Relaxed structures: In3Ga

In In3Ga, every Ga atom was replaced by Li or Zn. Each began in the structure of In3Ga, and the atoms and the lattice relaxed within its symmetry.

In3Ga (Pm-3m), relaxed in r2SCAN+D3(BJ)-ATM (our DFT code):
{"group": "Pm-3m", "cell": {"a": 4.557}, "sites": [["Ga", "1a", 0, 0, 0], ["In", "3c", 0, 0.5, 0.5]]}

In3Ga (Pm-3m), relaxed in TM (VASP):
{"group": "Pm-3m", "cell": {"a": 4.506}, "sites": [["Ga", "1a", 0, 0, 0], ["In", "3c", 0, 0.5, 0.5]]}

In3Li (Pm-3m), relaxed in TM (VASP):
{"group": "Pm-3m", "cell": {"a": 4.438}, "sites": [["In", "3c", 0, 0.5, 0.5], ["Li", "1a", 0, 0, 0]]}

In3Zn (Pm-3m), unstable to distortion according to a learned potential, relaxed in PBEsol (our DFT code):
{"group": "Pm-3m", "cell": {"a": 4.499}, "sites": [["In", "3c", 0, 0.5, 0.5], ["Zn", "1a", 0, 0, 0]]}

In3Zn (Pm-3m), unstable to distortion according to a learned potential, relaxed in LDA (VASP):
{"group": "Pm-3m", "cell": {"a": 4.443}, "sites": [["In", "3c", 0, 0.5, 0.5], ["Zn", "1a", 0, 0, 0]]}

In3Zn (Pm-3m), unstable to distortion according to a learned potential, relaxed in r2SCAN+D3(BJ)-ATM (our DFT code):
{"group": "Pm-3m", "cell": {"a": 4.506}, "sites": [["In", "3c", 0, 0.5, 0.5], ["Zn", "1a", 0, 0, 0]]}

In3Zn (Pm-3m), unstable to distortion according to a learned potential, relaxed in TM (VASP):
{"group": "Pm-3m", "cell": {"a": 4.456}, "sites": [["In", "3c", 0, 0.5, 0.5], ["Zn", "1a", 0, 0, 0]]}

In3Li (Pm-3m), held on the lattice of In3Ga, relaxed in r2SCAN (our DFT code):
{"group": "Pm-3m", "cell": {"a": 4.586}, "sites": [["In", "3c", 0, 0.5, 0.5], ["Li", "1a", 0, 0, 0]]}

In3Li (Pm-3m), held on the lattice of In3Ga, relaxed in PBEsol (our DFT code):
{"group": "Pm-3m", "cell": {"a": 4.554}, "sites": [["In", "3c", 0, 0.5, 0.5], ["Li", "1a", 0, 0, 0]]}

In3Li (Pm-3m), held on the lattice of In3Ga, relaxed in LDA (VASP):
{"group": "Pm-3m", "cell": {"a": 4.499}, "sites": [["In", "3c", 0, 0.5, 0.5], ["Li", "1a", 0, 0, 0]]}

In3Li (Pm-3m), held on the lattice of In3Ga, relaxed in r2SCAN+D3(BJ)-ATM (our DFT code):
{"group": "Pm-3m", "cell": {"a": 4.557}, "sites": [["In", "3c", 0, 0.5, 0.5], ["Li", "1a", 0, 0, 0]]}

In3Li (Pm-3m), held on the lattice of In3Ga, relaxed in TM (VASP):
{"group": "Pm-3m", "cell": {"a": 4.505}, "sites": [["In", "3c", 0, 0.5, 0.5], ["Li", "1a", 0, 0, 0]]}
